TaBS (R-3m)

This crystal was derived from TaBSe (R-3m) by replacing Se by S.

r2SCAN+D3(BJ): meta-GGA DFT (our DFT code), gave the structure
rVV10: plane-wave DFT (our DFT code), relaxed for itself
RPA@r2SCAN: random-phase approximation (VASP), at the r2SCAN+D3(BJ) geometry

Computing times, on virtual CPUs of a shared AMD EPYC server
Method | k-points | One run
r2SCAN+D3(BJ) (our DFT code) | 13×13×13 | 66 s on 1 CPU
rVV10 (our DFT code) | 13×13×13 | 44 s on 1 CPU
r2SCAN (VASP) | 13×13×13 | not given
HSEsol (our DFT code) | 11×11×11 | 36 s on 8 CPUs
RPA@r2SCAN (VASP) | n/a | not given
One run is the wall time to compute the 6-atom cell from scratch, at fixed geometry with those k-points, plus any analysis of its bands, orbitals and charges, which differs between methods. The RPA's time for a cell covers about twenty starts of its program, on the primitive cell and several k-meshes, which count as one run.

The formation energy's elemental references include the S8 molecule. The RPA's numerical error is about 5 meV per atom in a crystal with a clear gap and 15 in one without, or at times three times that, so it doesn't resolve smaller differences. The density of states is a broadened average over interpolated bands, and can be 20% or more from the value at the Fermi level itself.

data_TaBS
_symmetry_space_group_name_H-M 'R-3m'
_symmetry_Int_Tables_number 166
_cell_length_a 3.19
_cell_length_b 3.19
_cell_length_c 28.315
_cell_angle_alpha 90
_cell_angle_beta 90
_cell_angle_gamma 120
loop_
_atom_site_label
_atom_site_fract_x
_atom_site_fract_y
_atom_site_fract_z
B1 0 0 0.3337
S1 0 0 0.2206
Ta1 0 0 0.0554

At 0 K, r2SCAN+D3(BJ) finds no imaginary vibration at the zone centre.

Formation energy (eV/atom): r2SCAN+D3(BJ) gives −1.082, rVV10 gives −0.939, RPA@r2SCAN gives −1.051
Volume per atom (Å³): r2SCAN+D3(BJ) gives 13.86, rVV10 gives 14.28
Bulk modulus (GPa): rVV10 gives 85
Density of states at E_F (states/eV per atom): r2SCAN+D3(BJ) gives 0.15, rVV10 gives 0.17
Shear modulus (GPa): rVV10 gives 51
Highest phonon at Γ (cm⁻¹): r2SCAN+D3(BJ) gives 709, rVV10 gives 666

It has no band gap in r2SCAN+D3(BJ), and the states at the Fermi level are mainly Ta d. It has none in HSEsol either.